Relaxed structures: Be4TeSe3

In Be4TeSe3, every Be atom was replaced by Mg or Zn. Each began in the structure of Be4TeSe3, and the atoms and the lattice relaxed within its symmetry.

Be4TeSe3 (P-43m), relaxed in PBE (GPAW):
{"group": "P-43m", "cell": {"a": 5.312}, "sites": [["Be", "4e", 0.2597, 0.2597, 0.2597], ["Se", "3c", 0, 0.5, 0.5], ["Te", "1a", 0, 0, 0]]}
